Relaxed structures: Zr5NiZn4

Films of Zr5NiZn4 were cut with (110) or (101) faces. Each has the bulk's composition, and bare surfaces. Indices refer to the conventional cell of the ordered crystal (P4/mmm). On the cubic axes of the simpler crystal in which Ni and Zn aren't told apart, (110) is of the type {110} and (101) is of the type {510}. The in-plane lattice was held at the bulk's, and all atoms relaxed.

Zr5NiZn4 (P4/mmm), relaxed in r2SCAN+rVV10:
{"group": "P4/mmm", "cell": {"a": 3.281, "c": 16.482}, "sites": [["Ni", "1d", 0.5, 0.5, 0.5], ["Zn", "2h", 0.5, 0.5, 0.1016], ["Zn", "2h", 0.5, 0.5, 0.3048], ["Zr", "1a", 0, 0, 0], ["Zr", "2g", 0, 0, 0.2036], ["Zr", "2g", 0, 0, 0.4067]]}

The (110) surface of Zr5NiZn4 (P4/mmm), 9.2 Å film, relaxed in r2SCAN:
40
Lattice="16.5415 0 0 0 4.6561 0 0 0 19.9076" pbc="T T F"
Zr 0 2.328 6.335
Zn 1.676 0 6.427
Zn 14.865 0 6.427
Zr 6.724 2.328 6.436
Zr 9.818 2.328 6.436
Zn 4.986 0 6.531
Zn 11.555 0 6.531
Zr 3.289 2.328 6.503
Zr 13.252 2.328 6.503
Ni 8.271 0 6.764
Ni 8.271 2.328 8.383
Zr 0 0 8.749
Zn 5.053 2.328 8.723
Zn 11.488 2.328 8.723
Zr 3.332 0 8.85
Zr 6.736 0 8.84
Zr 9.806 0 8.84
Zr 13.21 0 8.85
Zn 1.601 2.328 8.754
Zn 14.94 2.328 8.754
Zr 3.332 2.328 11.058
Zr 6.736 2.328 11.068
Zr 9.806 2.328 11.068
Zr 13.21 2.328 11.058
Zn 1.601 0 11.154
Zn 5.053 0 11.185
Zn 11.488 0 11.185
Zn 14.94 0 11.154
Zr 0 2.328 11.159
Ni 8.271 0 11.525
Ni 8.271 2.328 13.143
Zr 3.289 0 13.405
Zr 13.252 0 13.405
Zn 4.986 2.328 13.377
Zn 11.555 2.328 13.377
Zr 6.724 0 13.471
Zr 9.818 0 13.471
Zn 1.676 2.328 13.481
Zn 14.865 2.328 13.481
Zr 0 0 13.572

The (110) surface of Zr5NiZn4 (P4/mmm), 9.2 Å film, relaxed in PBEsol:
40
Lattice="16.445 0 0 0 4.6051 0 0 0 19.9076" pbc="T T F"
Zn 1.668 0 6.396
Zn 14.778 0 6.396
Zr 0 2.303 6.37
Zr 6.696 2.303 6.5
Zr 9.749 2.303 6.5
Zn 4.948 0 6.575
Zn 11.497 0 6.575
Zr 3.236 2.303 6.61
Zr 13.209 2.303 6.61
Ni 8.223 0 6.788
Ni 8.223 2.303 8.453
Zr 0 0 8.705
Zn 5.018 2.303 8.75
Zn 11.427 2.303 8.75
Zn 1.546 2.303 8.808
Zn 14.899 2.303 8.808
Zr 3.29 0 8.869
Zr 6.688 0 8.858
Zr 9.757 0 8.858
Zr 13.155 0 8.869
Zr 3.29 2.303 11.039
Zr 6.688 2.303 11.05
Zr 9.757 2.303 11.05
Zr 13.155 2.303 11.039
Zn 1.546 0 11.1
Zn 14.899 0 11.1
Zn 5.018 0 11.158
Zn 11.427 0 11.158
Zr 0 2.303 11.203
Ni 8.223 0 11.454
Ni 8.223 2.303 13.119
Zr 3.236 0 13.298
Zr 13.209 0 13.298
Zn 4.948 2.303 13.333
Zn 11.497 2.303 13.333
Zr 6.696 0 13.407
Zr 9.749 0 13.407
Zr 0 0 13.537
Zn 1.668 2.303 13.512
Zn 14.778 2.303 13.512

The (110) surface of Zr5NiZn4 (P4/mmm), 9.2 Å film, relaxed in r2SCAN+rVV10:
40
Lattice="16.4806 0 0 0 4.6409 0 0 0 19.9076" pbc="T T F"
Zr 0 2.32 6.367
Zr 6.697 2.32 6.424
Zr 9.783 2.32 6.424
Zn 1.668 0 6.464
Zn 4.986 0 6.536
Zn 11.495 0 6.536
Zn 14.812 0 6.464
Zr 3.3 2.32 6.471
Zr 13.181 2.32 6.471
Ni 8.24 0 6.766
Ni 8.24 2.32 8.384
Zn 1.627 2.32 8.74
Zn 5.038 2.32 8.714
Zn 11.442 2.32 8.714
Zn 14.854 2.32 8.74
Zr 0 0 8.782
Zr 3.335 0 8.847
Zr 6.717 0 8.848
Zr 9.763 0 8.848
Zr 13.146 0 8.847
Zr 0 2.32 11.125
Zr 3.335 2.32 11.061
Zr 6.717 2.32 11.06
Zr 9.763 2.32 11.06
Zr 13.146 2.32 11.061
Zn 1.627 0 11.167
Zn 5.038 0 11.194
Zn 11.442 0 11.194
Zn 14.854 0 11.167
Ni 8.24 0 11.523
Ni 8.24 2.32 13.141
Zr 3.3 0 13.437
Zr 13.181 0 13.437
Zn 1.668 2.32 13.443
Zn 4.986 2.32 13.372
Zn 11.495 2.32 13.372
Zn 14.812 2.32 13.443
Zr 0 0 13.54
Zr 6.697 0 13.483
Zr 9.783 0 13.483

The (101) surface of Zr5NiZn4 (P4/mmm), 9.6 Å film, relaxed in r2SCAN:
30
Lattice="16.8659 0 0 0 3.2924 0 0 0 21.9877" pbc="T T F"
Zn 1.169 1.646 6.22
Zn 4.419 1.646 6.803
Zr 9.253 0 6.96
Zr 12.676 0 7.38
Zr 16.149 0 7.689
Zr 2.544 0 7.993
Ni 8.017 1.646 8.383
Zn 10.81 1.646 8.64
Zr 5.977 0 8.705
Zn 14.218 1.646 9.026
Zn 0.671 1.646 9.534
Zn 3.82 1.646 9.951
Zr 9.033 0 10.181
Zr 12.331 0 10.559
Zr 15.593 0 10.994
Ni 7.16 1.646 10.994
Zr 1.99 0 11.429
Zr 5.287 0 11.807
Zn 10.501 1.646 12.037
Zn 13.65 1.646 12.453
Zn 0.103 1.646 12.961
Zr 8.344 0 13.283
Zn 3.511 1.646 13.348
Ni 6.303 1.646 13.605
Zr 11.777 0 13.995
Zr 15.038 0 14.299
Zr 1.645 0 14.608
Zr 5.068 0 15.028
Zn 9.902 1.646 15.185
Zn 13.152 1.646 15.767

The (101) surface of Zr5NiZn4 (P4/mmm), 9.6 Å film, relaxed in PBEsol:
30
Lattice="16.7643 0 0 0 3.2563 0 0 0 21.9877" pbc="T T F"
Zn 0.982 1.628 6.13
Zn 4.342 1.628 6.927
Zr 9.469 0 7.123
Zr 12.656 0 7.374
Zr 15.867 0 7.605
Zr 2.342 0 7.931
Ni 8.076 1.628 8.47
Zr 6.031 0 8.707
Zn 10.938 1.628 8.857
Zn 14.062 1.628 9.125
Zn 0.475 1.628 9.416
Zn 3.812 1.628 9.785
Zr 9.047 0 10.275
Zr 12.314 0 10.762
Zr 15.499 0 10.994
Ni 7.117 1.628 10.994
Zr 1.92 0 11.226
Zr 5.188 0 11.713
Zn 10.423 1.628 12.202
Zn 13.759 1.628 12.572
Zn 0.172 1.628 12.863
Zn 3.297 1.628 13.131
Zr 8.203 0 13.28
Ni 6.159 1.628 13.518
Zr 11.892 0 14.057
Zr 15.131 0 14.383
Zr 1.579 0 14.614
Zr 4.766 0 14.865
Zn 9.892 1.628 15.061
Zn 13.253 1.628 15.858

The (101) surface of Zr5NiZn4 (P4/mmm), 9.6 Å film, relaxed in r2SCAN+rVV10:
30
Lattice="16.8041 0 0 0 3.2816 0 0 0 21.9877" pbc="T T F"
Zn 1.169 1.641 6.223
Zn 4.412 1.641 6.806
Zr 9.224 0 6.962
Zr 12.636 0 7.378
Zr 16.086 0 7.692
Zr 2.536 0 7.999
Ni 7.988 1.641 8.39
Zn 10.776 1.641 8.645
Zr 5.951 0 8.715
Zn 14.165 1.641 9.036
Zn 0.667 1.641 9.535
Zn 3.804 1.641 9.953
Zr 9.004 0 10.181
Zr 12.287 0 10.561
Zr 15.536 0 10.994
Ni 7.134 1.641 10.994
Zr 1.981 0 11.426
Zr 5.264 0 11.806
Zn 10.464 1.641 12.034
Zn 13.601 1.641 12.453
Zn 0.104 1.641 12.952
Zr 8.317 0 13.273
Zn 3.492 1.641 13.343
Ni 6.28 1.641 13.598
Zr 11.732 0 13.988
Zr 14.987 0 14.296
Zr 1.633 0 14.609
Zr 5.044 0 15.026
Zn 9.856 1.641 15.181
Zn 13.1 1.641 15.764
